Relaxed structures: VCo4Al3

In VCo4Al3, every V atom was replaced by Cr, Nb or Ta. Each began in the structure of VCo4Al3, and the atoms and the lattice relaxed within its symmetry.

VCo4Al3 (P4/mmm), spin-polarized, relaxed in PBEsol (VASP):
{"group": "P4/mmm", "cell": {"a": 2.812, "c": 11.506}, "sites": [["Al", "1b", 0, 0, 0.5], ["Al", "2g", 0, 0, 0.2523], ["Co", "2h", 0.5, 0.5, 0.1235], ["Co", "2h", 0.5, 0.5, 0.376], ["V", "1a", 0, 0, 0]]}

VCo4Al3 (P4/mmm), spin-polarized, relaxed in LDA (our DFT code) (doubtful):
{"group": "P4/mmm", "cell": {"a": 2.717, "c": 11.861}, "sites": [["Al", "1b", 0, 0, 0.5], ["Al", "2g", 0, 0, 0.2559], ["Co", "2h", 0.5, 0.5, 0.1306], ["Co", "2h", 0.5, 0.5, 0.3786], ["V", "1a", 0, 0, 0]]}

VCo4Al3 (P4/mmm), spin-polarized, relaxed in HSE06 (our DFT code):
{"group": "P4/mmm", "cell": {"a": 2.832, "c": 11.656}, "sites": [["Al", "1b", 0, 0, 0.5], ["Al", "2g", 0, 0, 0.254], ["Co", "2h", 0.5, 0.5, 0.1241], ["Co", "2h", 0.5, 0.5, 0.3776], ["V", "1a", 0, 0, 0]]}

CrCo4Al3 (P4/mmm), spin-polarized, relaxed in PBEsol (VASP):
{"group": "P4/mmm", "cell": {"a": 2.819, "c": 11.323}, "sites": [["Al", "1b", 0, 0, 0.5], ["Al", "2g", 0, 0, 0.2485], ["Co", "2h", 0.5, 0.5, 0.1198], ["Co", "2h", 0.5, 0.5, 0.3746], ["Cr", "1a", 0, 0, 0]]}

CrCo4Al3 (P4/mmm), spin-polarized, relaxed in LDA (our DFT code):
{"group": "P4/mmm", "cell": {"a": 2.788, "c": 11.218}, "sites": [["Al", "1b", 0, 0, 0.5], ["Al", "2g", 0, 0, 0.2491], ["Co", "2h", 0.5, 0.5, 0.1199], ["Co", "2h", 0.5, 0.5, 0.3746], ["Cr", "1a", 0, 0, 0]]}

NbCo4Al3 (P4/mmm), relaxed in PBEsol (VASP):
{"group": "P4/mmm", "cell": {"a": 2.782, "c": 12.226}, "sites": [["Al", "1b", 0, 0, 0.5], ["Al", "2g", 0, 0, 0.2633], ["Co", "2h", 0.5, 0.5, 0.1466], ["Co", "2h", 0.5, 0.5, 0.3834], ["Nb", "1a", 0, 0, 0]]}

NbCo4Al3 (P4/mmm), relaxed in LDA (our DFT code):
{"group": "P4/mmm", "cell": {"a": 2.755, "c": 12.111}, "sites": [["Al", "1b", 0, 0, 0.5], ["Al", "2g", 0, 0, 0.2637], ["Co", "2h", 0.5, 0.5, 0.1474], ["Co", "2h", 0.5, 0.5, 0.3836], ["Nb", "1a", 0, 0, 0]]}

NbCo4Al3 (P4/mmm), relaxed in HSE06 (our DFT code):
{"group": "P4/mmm", "cell": {"a": 2.771, "c": 12.22}, "sites": [["Al", "1b", 0, 0, 0.5], ["Al", "2g", 0, 0, 0.2637], ["Co", "2h", 0.5, 0.5, 0.1508], ["Co", "2h", 0.5, 0.5, 0.3848], ["Nb", "1a", 0, 0, 0]]}

NbCo4Al3 (P4/mmm), relaxed in HISS (our DFT code):
{"group": "P4/mmm", "cell": {"a": 2.76, "c": 12.131}, "sites": [["Al", "1b", 0, 0, 0.5], ["Al", "2g", 0, 0, 0.2637], ["Co", "2h", 0.5, 0.5, 0.152], ["Co", "2h", 0.5, 0.5, 0.3851], ["Nb", "1a", 0, 0, 0]]}

TaCo4Al3 (P4/mmm), relaxed in PBEsol (VASP):
{"group": "P4/mmm", "cell": {"a": 2.789, "c": 12.183}, "sites": [["Al", "1b", 0, 0, 0.5], ["Al", "2g", 0, 0, 0.2633], ["Co", "2h", 0.5, 0.5, 0.1458], ["Co", "2h", 0.5, 0.5, 0.3831], ["Ta", "1a", 0, 0, 0]]}

TaCo4Al3 (P4/mmm), relaxed in LDA (our DFT code):
{"group": "P4/mmm", "cell": {"a": 2.759, "c": 12.075}, "sites": [["Al", "1b", 0, 0, 0.5], ["Al", "2g", 0, 0, 0.2635], ["Co", "2h", 0.5, 0.5, 0.1465], ["Co", "2h", 0.5, 0.5, 0.3833], ["Ta", "1a", 0, 0, 0]]}

TaCo4Al3 (P4/mmm), relaxed in HSE06 (our DFT code):
{"group": "P4/mmm", "cell": {"a": 2.777, "c": 12.186}, "sites": [["Al", "1b", 0, 0, 0.5], ["Al", "2g", 0, 0, 0.264], ["Co", "2h", 0.5, 0.5, 0.1495], ["Co", "2h", 0.5, 0.5, 0.3845], ["Ta", "1a", 0, 0, 0]]}

TaCo4Al3 (P4/mmm), relaxed in HISS (our DFT code):
{"group": "P4/mmm", "cell": {"a": 2.766, "c": 12.09}, "sites": [["Al", "1b", 0, 0, 0.5], ["Al", "2g", 0, 0, 0.264], ["Co", "2h", 0.5, 0.5, 0.1502], ["Co", "2h", 0.5, 0.5, 0.3847], ["Ta", "1a", 0, 0, 0]]}
